AuGaSTe (Cc)

AuGaSTe was derived from CuGaSTe (Cc) by replacing Cu by Au.

How was it computed?
Our DFT code relaxed the cell in HSE06, with our DFT code's soft PAW datasets, plane waves to 420 eV, Gaussian smearing of 0.02 eV, and energies, forces and stresses corrected to twice the k-points along each axis by r2SCAN's change. A copy was also relaxed with r2SCAN (our DFT code) and the machine-learned potential PET-MAD-S 1.6.

Computing times, on virtual CPUs of a shared AMD EPYC server
Method | k-points | One run
HSE06 (our DFT code) | 3×3×3 | 1.8 min on 1 CPU
r2SCAN (our DFT code) | 5×5×5 | 1.8 min on 1 CPU
LAK (VASP) | 5×5×5 | not given
DSH (VASP) | 3×3×3 | not given
PET-MAD-S 1.6 | n/a | under 1 s on 1 CPU
One run is the wall time to compute the 8-atom cell from scratch, at fixed geometry with those k-points, plus any analysis of its bands, orbitals and charges, which differs between methods. One run of DSH (VASP) leaves out the run for its permittivity. Semilocal runs correct the energies, forces and stresses of HSE06 (our DFT code) for a coarse k-mesh, and a single run's time leaves them out.

An atom moved by 1.1 Å as the cell relaxed, so its bonds may not be those that it was built with. The cell's proportions changed by 28% as it relaxed. Spin-orbit coupling is left out of the properties listed below, though the crystal holds Te. The formation energy's elemental references include the S8 molecule. The HSE06 k-mesh is coarse, which can put its gap about 0.05 eV off.

Where are the atoms?
The crystal is monoclinic, Cc (No. 9), with a = 9.049 Å, b = 9.235 Å, c = 6.720 Å, β = 130.0°. Its sites are S 4a (0.377, 0.069, 0.216); Au 4a (0.389, 0.251, 0.464); Ga 4a (0.008, 0.619, 0.019); Te 4a (0.385, 0.621, 0.303).

What is known of its stability?
At 0 K, PBEsol in our DFT code finds a vibration that is very soft or unstable.

What does the calculation predict?
Property | HSE06 | r2SCAN | PET-MAD-S 1.6
Band gap (eV) | 2.44 | 1.85 | n/a
Formation energy (eV/atom) | −0.402 | −0.395 | −0.393
Volume per atom (Å³) | 26.90 | 26.27 | 26.13
Bulk modulus (GPa) | 22 | 27 | 24
Harmonic-mean electron mass (m_e) | 0.341 | 0.340 | n/a

In HSE06 the gap is nearly direct. PBEsol in our DFT code disagrees on the band gap, giving 1.20 eV.